Relaxed structures: LaNiO2

In LaNiO2, one O atom in 16 was replaced by C or Cl. All runs used one cell of 32 atoms, in which the atoms and the lattice relaxed.

C substituting for O in LaNiO2 (P4/mmm), 1 in 16, spin-polarized, relaxed in r2SCAN (doubtful):
{"group": "Imm2", "cell": {"a": 7.919, "b": 13.604, "c": 7.848}, "sites": [["C", "2b", 0, 0.5, 0.2467], ["La", "8e", 0.2454, 0.128, 0.751], ["La", "8e", 0.2497, 0.3755, 0.7492], ["Ni", "2a", 0, 0, 0.0007], ["Ni", "2a", 0, 0, 0.5012], ["Ni", "2b", 0, 0.5, 0.0108], ["Ni", "2b", 0, 0.5, 0.4826], ["Ni", "4d", 0, 0.2484, 0.0008], ["Ni", "4d", 0, 0.2489, 0.4995], ["O", "2a", 0, 0, 0.2528], ["O", "2a", 0, 0, 0.749], ["O", "2b", 0, 0.5, 0.7496], ["O", "4c", 0.2437, 0.5, 0.9984], ["O", "4c", 0.2488, 0.5, 0.5033], ["O", "4d", 0, 0.244, 0.2502], ["O", "4d", 0, 0.2554, 0.7503], ["O", "8e", 0.2499, 0.2499, 0.5003]]}

C substituting for O in LaNiO2 (P4/mmm), 1 in 16, spin-polarized, relaxed in PBEsol (doubtful):
{"group": "Imm2", "cell": {"a": 7.833, "b": 13.508, "c": 7.726}, "sites": [["C", "2a", 0, 0, 0.7517], ["La", "8e", 0.2461, 0.3733, 0.25], ["La", "8e", 0.2491, 0.1242, 0.25], ["Ni", "2a", 0, 0, 0.5166], ["Ni", "2a", 0, 0, 0.9865], ["Ni", "2b", 0, 0.5, 0.5006], ["Ni", "2b", 0, 0.5, 0.9988], ["Ni", "4d", 0, 0.2492, 0.5006], ["Ni", "4d", 0, 0.2494, 0.9992], ["O", "2a", 0, 0, 0.2501], ["O", "2b", 0, 0.5, 0.2506], ["O", "2b", 0, 0.5, 0.7487], ["O", "4c", 0.246, 0.5, 0.9956], ["O", "4c", 0.247, 0.5, 0.5032], ["O", "4d", 0, 0.2449, 0.25], ["O", "4d", 0, 0.2549, 0.7498], ["O", "8e", 0.25, 0.2499, 0.4999]]}

Cl substituting for O in LaNiO2 (P4/mmm), 1 in 16, spin-polarized, relaxed in r2SCAN:
32
Lattice="0 8.0346 0 -7.9517 0 -0.0025 3.9779 4.0173 6.7972" pbc="T T T"
La -3.987 4.066 0.029
La -3.987 7.996 0.029
Ni -5.848 2.013 1.737
O -3.988 2.013 1.692
Ni -2.129 2.014 1.742
Cl -0.013 2.013 1.698
O -5.95 4.04 1.713
O -2.027 4.04 1.714
Ni -5.969 6.031 1.71
O -3.989 6.031 1.702
Ni -2.01 6.031 1.711
O -0.013 6.031 1.706
O -5.95 8.022 1.713
O -2.027 8.022 1.714
La -3.99 4.068 3.388
La -3.99 7.994 3.388
La -0.015 4.188 3.501
La -0.015 7.873 3.501
O -3.988 10.048 5.04
O -1.999 4.023 5.11
O 1.977 4.023 5.111
O -3.988 6.031 5.1
Ni -2.021 6.031 5.133
Ni 1.996 6.031 5.133
O -1.999 8.039 5.11
O 1.977 8.039 5.111
Ni -1.978 10.048 5.07
O -0.012 10.048 5.105
Ni 1.954 10.048 5.072
O -0.012 6.031 5.167
La -3.986 8.213 6.709
La -3.986 11.883 6.709

Cl substituting for O in LaNiO2 (P4/mmm), 1 in 16, spin-polarized, relaxed in PBEsol:
32
Lattice="0 7.9277 0 -7.8516 0 -0.0002 3.926 3.9638 6.7303" pbc="T T T"
La -3.94 4.001 0.026
La -3.94 7.9 0.026
O -3.939 1.987 1.673
Cl -0.013 1.987 1.673
O -5.885 3.993 1.7
O -1.992 3.993 1.7
Ni -5.893 5.951 1.695
O -3.939 5.951 1.685
Ni -1.985 5.951 1.695
O -0.013 5.951 1.684
O -5.885 7.908 1.7
O -1.992 7.908 1.7
Ni -5.786 1.987 1.754
Ni -2.092 1.987 1.753
La -3.939 4.006 3.357
La -3.939 7.895 3.357
La -0.013 4.119 3.46
La -0.013 7.782 3.46
O -3.939 9.914 4.98
Ni -1.956 9.914 5.003
Ni 1.93 9.914 5.002
O -1.975 3.97 5.062
O 1.949 3.97 5.062
O -3.939 5.951 5.052
Ni -1.995 5.951 5.089
O -0.013 5.951 5.126
Ni 1.969 5.951 5.089
O -1.975 7.931 5.062
O 1.949 7.931 5.062
O -0.013 9.914 5.051
La -3.939 8.095 6.646
La -3.939 11.734 6.646

Cl substituting for O in LaNiO2 (P4/mmm), 1 in 16, spin-polarized, relaxed in HSE06:
32
Lattice="0 8.078 0 -7.9753 0 0.0053 3.9832 4.039 6.743" pbc="T T T"
La -4.003 4.096 0.035
La -4.003 8.031 0.035
Ni -5.864 2.024 1.716
O -4.004 2.024 1.689
Ni -2.14 2.024 1.71
Cl -0.015 2.024 1.688
O -5.974 4.064 1.706
O -2.031 4.064 1.704
Ni -5.99 6.063 1.702
O -4.002 6.063 1.699
Ni -2.013 6.063 1.699
O -0.015 6.063 1.692
O -5.974 8.062 1.706
O -2.031 8.063 1.704
La -4 4.1 3.363
La -4 8.027 3.363
La -0.013 4.22 3.478
La -0.013 7.907 3.478
O -4.004 6.063 5.042
O -4.004 10.102 5.031
Ni -1.989 10.102 5.04
Ni 1.956 10.102 5.036
O -2.012 4.044 5.075
O 1.975 4.044 5.073
Ni -2.032 6.063 5.098
O -0.017 6.063 5.108
Ni 2 6.063 5.097
O -2.012 8.083 5.075
O 1.975 8.083 5.073
O -0.017 10.102 5.087
La -4.006 8.265 6.663
La -4.006 11.94 6.663
